Relaxed structures: In4GaP2As3

In In4GaP2As3, one In atom in 12 (next to 3 As and 1 P) was replaced by Cd or Hg. All runs used one cell of 30 atoms, in which the atoms and the lattice relaxed.

In4GaP2As3 (C2), relaxed in PBEsol:
{"group": "C2", "cell": {"a": 13.177, "b": 5.917, "c": 9.335, "beta": 134.85}, "sites": [["As", "2a", 0, 0.6002, 0], ["As", "4c", 0.1899, 0.5835, 0.7822], ["Ga", "2b", 0, 0.3351, 0.5], ["In", "4c", 0.097, 0.8575, 0.8904], ["In", "4c", 0.2053, 0.351, 0.3121], ["P", "4c", 0.0959, 0.1153, 0.4053]]}

Cd substituting for In (next to 3 As and 1 P) in In4GaP2As3 (C2), 1 in 12, relaxed in r2SCAN:
30
Lattice="-6.6749 -0.0032 -6.6182 6.662 -0.0132 -6.6052 0.0132 -8.8566 6.6006" pbc="T T T"
In 0.728 -0.884 -11.226
As 1.458 -2.478 -9.256
In -0.73 -3.814 -8.627
P -2.708 -2.289 -8.046
In 2.075 -0.866 -7.255
As 0.01 -5.34 -6.624
In -2.088 -6.8 -5.986
In -2.098 -0.914 -5.955
P -3.972 -5.248 -5.197
P 2.706 -2.281 -5.198
In 0.701 -3.784 -4.619
As -1.425 -8.378 -3.974
As 5.218 -5.434 -3.953
As -1.459 -2.461 -3.943
Ga 3.318 -6.883 -3.297
Ga -3.322 -3.927 -3.327
Ga 3.334 -0.957 -3.309
As 1.444 -5.402 -2.674
In -0.723 -6.755 -2.018
Cd -0.767 -0.811 -2.011
P 3.955 -8.172 -1.422
P -2.688 -5.219 -1.421
In -4.57 -6.801 -0.682
In 2.072 -3.838 -0.64
As -0.014 -8.282 -0.002
As 0.019 -2.35 -0.023
In -2.046 -3.811 0.641
P -3.956 -8.178 1.407
In 0.735 -6.78 2.022
As 1.466 -8.395 3.959

Cd substituting for In (next to 3 As and 1 P) in In4GaP2As3 (C2), 1 in 12, relaxed in PBEsol:
30
Lattice="-6.6485 -0.0029 -6.5932 6.6352 -0.0121 -6.5799 0.0128 -8.8155 6.5764" pbc="T T T"
In 0.726 -0.879 -11.185
As 1.452 -2.465 -9.221
In -0.73 -3.794 -8.593
P -2.699 -2.279 -8.012
In 2.067 -0.862 -7.226
As 0.01 -5.314 -6.598
In -2.082 -6.768 -5.963
In -2.092 -0.912 -5.933
P -3.957 -5.223 -5.181
P 2.696 -2.271 -5.181
In 0.699 -3.762 -4.602
As -1.42 -8.338 -3.958
As 5.197 -5.408 -3.939
As -1.449 -2.44 -3.918
Ga 3.305 -6.856 -3.283
Ga -3.307 -3.911 -3.315
Ga 3.319 -0.954 -3.296
As 1.438 -5.374 -2.663
In -0.722 -6.72 -2.009
Cd -0.768 -0.803 -2.002
P 3.945 -8.14 -1.414
P -2.677 -5.194 -1.412
In -4.55 -6.771 -0.68
In 2.064 -3.819 -0.635
As -0.015 -8.242 0
As 0.016 -2.33 -0.035
In -2.036 -3.793 0.639
P -3.941 -8.141 1.398
In 0.736 -6.746 2.016
As 1.447 -8.362 3.948

Hg substituting for In (next to 3 As and 1 P) in In4GaP2As3 (C2), 1 in 12, relaxed in r2SCAN:
30
Lattice="-6.674 -0.0017 -6.6163 6.6626 -0.0162 -6.6049 0.0154 -8.8585 6.5985" pbc="T T T"
In 0.727 -0.883 -11.226
As 1.46 -2.481 -9.26
In -0.725 -3.817 -8.625
P -2.702 -2.292 -8.043
In 2.069 -0.875 -7.255
As 0.013 -5.342 -6.622
In -2.082 -6.8 -5.981
In -2.096 -0.914 -5.952
P -3.969 -5.249 -5.194
P 2.71 -2.285 -5.199
In 0.71 -3.789 -4.615
As -1.425 -8.382 -3.973
As 5.223 -5.435 -3.956
As -1.451 -2.463 -3.94
Ga 3.324 -6.884 -3.306
Ga -3.32 -3.927 -3.321
Ga 3.336 -0.966 -3.307
As 1.448 -5.409 -2.673
In -0.72 -6.759 -2.018
Hg -0.795 -0.781 -2.008
P 3.948 -8.172 -1.421
P -2.685 -5.223 -1.422
In -4.569 -6.802 -0.678
In 2.078 -3.842 -0.644
As -0.011 -8.285 -0.002
As 0.026 -2.347 -0.032
In -2.042 -3.809 0.635
P -3.952 -8.181 1.406
In 0.734 -6.783 2.021
As 1.468 -8.402 3.959

Hg substituting for In (next to 3 As and 1 P) in In4GaP2As3 (C2), 1 in 12, relaxed in PBEsol:
30
Lattice="-6.6476 -0.0021 -6.5924 6.6362 -0.0152 -6.581 0.0145 -8.8176 6.575" pbc="T T T"
In 0.726 -0.878 -11.186
As 1.454 -2.468 -9.225
In -0.725 -3.797 -8.593
P -2.694 -2.282 -8.011
In 2.061 -0.869 -7.227
As 0.013 -5.317 -6.598
In -2.076 -6.77 -5.96
In -2.091 -0.912 -5.932
P -3.953 -5.225 -5.179
P 2.7 -2.276 -5.184
In 0.707 -3.768 -4.601
As -1.42 -8.343 -3.958
As 5.203 -5.409 -3.941
As -1.441 -2.443 -3.918
Ga 3.311 -6.857 -3.293
Ga -3.305 -3.911 -3.311
Ga 3.32 -0.963 -3.296
As 1.442 -5.382 -2.663
In -0.72 -6.724 -2.01
Hg -0.792 -0.779 -1.999
P 3.939 -8.141 -1.415
P -2.675 -5.198 -1.413
In -4.549 -6.772 -0.678
In 2.07 -3.824 -0.639
As -0.013 -8.245 -0.001
As 0.022 -2.329 -0.041
In -2.033 -3.792 0.634
P -3.938 -8.145 1.397
In 0.735 -6.749 2.015
As 1.449 -8.369 3.948
